Crystal record: Si8P7N (Cm)

Si8P7N was built from CN (Pnnm) by replacing C by Si, then replacing 87.5% of the N by P in an ordered pattern.

We optimised the atoms and lattice with plane-wave HSE06 in VASP, keeping the symmetry. For comparison we relaxed it with r2SCAN (VASP).

Computing times, on virtual CPUs of a shared Intel Xeon server
Method | k-points | One run
HSE06 (VASP) | 2×2×2 | 8.1 min on 2 CPUs
r2SCAN (VASP) | 6×6×4 | 5 min on 4 CPUs
MS-B86bl (VASP) | 6×6×4 | 7.7 min on 2 CPUs
r2SCAN0 (VASP) | 3×3×2 | 6.1 min on 8 CPUs
One run is the wall time to compute the 16-atom cell from scratch, at fixed geometry with those k-points, plus any analysis of its bands, orbitals and charges, which differs between methods. Semilocal runs correct the energies, forces and stresses of HSE06 (VASP) and r2SCAN0 (VASP) for a coarse k-mesh, and a single run's time leaves them out.

An atom moved by 0.9 Å as the cell relaxed, so its bonds may not be those that it was built with. The formation energy's elemental references include orthorhombic P. Optical values are for the mean permittivity over polarisations, from direct transitions, broadened by 0.1 eV or more, and lack excitons, local fields and phonons. They have a k-mesh of their own (8×8×6), which can leave them a few per cent off. For HSE06 they come from its own bands, often on a coarser mesh. The onset of absorption is not the band gap. In tests on known crystals, it was typically 23% too low in PBEsol and 8% too low in r2SCAN, but 9% too high with the hybrid HSE06. The HSE06 k-mesh is coarse, which can put its gap about 0.1 eV off.

The crystal is monoclinic (Cm). Its primitive cell in POSCAR format:
Si8P7N
1.0
-5.6488 0.0765 -3.4488
5.6488 -0.0765 -3.4488
0.116 -7.8319 0
Si P N
8 7 1
Direct
0.989 0.0716 0.8505
0.4284 0.511 0.8505
0.5112 0.4689 0.1407
0.0311 0.9888 0.1407
0.4662 0.0338 0.6402
0.9908 0.5092 0.6755
0.5301 0.9699 0.36
0.0207 0.4793 0.37
0.9035 0.1075 0.3595
0.3925 0.5965 0.3595
0.619 0.4046 0.6647
0.0954 0.881 0.6647
0.3999 0.1001 0.1429
0.8907 0.6093 0.1408
0.6016 0.8984 0.8467
0.1297 0.3703 0.7933

Band gap (eV): HSE06 gives 0.71, r2SCAN gives 0.31
Formation energy (eV/atom): HSE06 gives −0.089, r2SCAN gives −0.108
Volume per atom (Å³): HSE06 gives 19.07, r2SCAN gives 19.21
Onset of strong absorption (10 per μm), in eV: HSE06 gives 2.29, r2SCAN gives 1.81

In HSE06 the gap is indirect; the valence edge is mainly P p and Si p; the conduction edge is mainly Si p, Si s and P p. r2SCAN0 typically makes a semiconductor's gap 0.7 eV too wide. The hybrid r2SCAN0 in the program VASP disagrees on the band gap, giving 1.44 eV. PBEsol in the program VASP disagrees on the band gap, giving 0.00 eV.